Relaxed structures: VS2

In VS2, one V atom in 9 was replaced by Sn, Te or W. All runs used one cell of 27 atoms, in which the atoms and the lattice relaxed.

Sn substituting for V in VS2 (P-3m1), 1 in 9, spin-polarized, relaxed in rVV10:
{"group": "R3m", "cell": {"a": 10.039, "c": 17.118}, "sites": [["S", "9b", 0.0832, 0.5416, 0.7457], ["S", "9b", 0.1084, 0.2168, 0.7561], ["S", "9b", 0.1104, 0.2208, 0.4131], ["S", "9b", 0.2111, 0.4221, 0.5844], ["S", "9b", 0.2147, 0.1073, 0.5776], ["S", "9b", 0.2203, 0.4405, 0.9189], ["Sn", "3a", 0, 0, 0.0055], ["V", "3a", 0, 0, 0.3155], ["V", "3a", 0, 0, 0.6665], ["V", "18c", 0.032, 0.3586, 0.335]]}

Te substituting for V in VS2 (P-3m1), 1 in 9, spin-polarized, relaxed in rVV10:
{"group": "R3m", "cell": {"a": 10.057, "c": 17.239}, "sites": [["S", "9b", 0.0894, 0.5447, 0.7472], ["S", "9b", 0.1084, 0.2167, 0.7593], ["S", "9b", 0.1099, 0.2198, 0.4172], ["S", "9b", 0.2092, 0.4184, 0.5876], ["S", "9b", 0.2151, 0.1075, 0.5811], ["S", "9b", 0.2207, 0.4414, 0.9235], ["Te", "3a", 0, 0, 0.0035], ["V", "3a", 0, 0, 0.3191], ["V", "3a", 0, 0, 0.6707], ["V", "18c", 0.0348, 0.358, 0.3389]]}

W substituting for V in VS2 (P-3m1), 1 in 9, spin-polarized, relaxed in rVV10:
{"group": "R-3m", "cell": {"a": 9.726, "c": 17.562}, "sites": [["S", "18h", 0.1059, 0.553, 0.0795], ["S", "18h", 0.1094, 0.5547, 0.7564], ["S", "18h", 0.1096, 0.5548, 0.415], ["V", "6c", 0, 0, 0.3403], ["V", "18f", 0, 0.3133, 0], ["W", "3a", 0, 0, 0]]}
